Crystal record: Cs2K2Cd2Te3Se (C2)

This crystal was modelled from CsLiCdTe2 (I-4m2) by replacing 25% of the Te by Se in an ordered pattern, then replacing Li by K.

How was it computed?
The geometry is from r2SCAN (our DFT code, 500 eV cutoff) under symmetry constraints. Single-point runs followed with the hybrid HSE06 (our DFT code). Values from PBEsol (our DFT code) follow a separate relaxation.

Computing times, on virtual CPUs of a shared AMD EPYC server
Method | k-points | One run
r2SCAN (our DFT code) | 4×4×4 | 3 min on 1 CPU
PBEsol (our DFT code) | 4×4×4 | 84 s on 1 CPU
HSE06 (our DFT code) | 3×2×3 | 70 s on 2 CPUs
DD-RSH-CAM (our DFT code) | 3×2×3 | 93 s on 2 CPUs
One run is the wall time to compute the 10-atom cell from scratch, at fixed geometry with those k-points, plus any analysis of its bands, orbitals and charges, which differs between methods. One run of DD-RSH-CAM (our DFT code) leaves out the run for its permittivity.

A machine-learned potential finds that this structure, once disturbed, distorts and gains at least 92 meV per atom. Spin-orbit coupling is left out of the properties listed below, though the crystal holds Te.

Where are the atoms?
data_Cs2K2Cd2Te3Se
_symmetry_space_group_name_H-M 'C2'
_symmetry_Int_Tables_number 5
_cell_length_a 7.099
_cell_length_b 15.844
_cell_length_c 7.098
_cell_angle_alpha 90
_cell_angle_beta 92.1
_cell_angle_gamma 90
loop_
_atom_site_label
_atom_site_fract_x
_atom_site_fract_y
_atom_site_fract_z
K1 0.2539 0.2429 0.2519
Cd1 0.2397 0.2512 0.7445
Se1 0 0.1512 0.5
Te1 0 0.6311 0
Te2 0 0.3637 0
Te3 0 0.8678 0.5
Cs1 0 0.9991 0
Cs2 0 0.499 0.5

What does the calculation predict?
Band gap (eV): r2SCAN gives 1.18, HSE06 gives 1.49, PBEsol gives 0.71
Formation energy (eV/atom): r2SCAN gives −0.909, PBEsol gives −0.712
Volume per atom (Å³): r2SCAN gives 39.89, PBEsol gives 37.62
Harmonic-mean electron mass (m_e): r2SCAN gives 0.204, PBEsol gives 0.146

In r2SCAN the valence edge is mainly Te p. The hybrid DD-RSH-CAM in our DFT code disagrees on the band gap, giving 1.95 eV. r2SCAN-L in the program VASP has no result, as it failed a test of convergence.

What is known of its stability?
At 0 K, r2SCAN finds it unstable, with imaginary vibration at the zone centre (down to 26i cm⁻¹).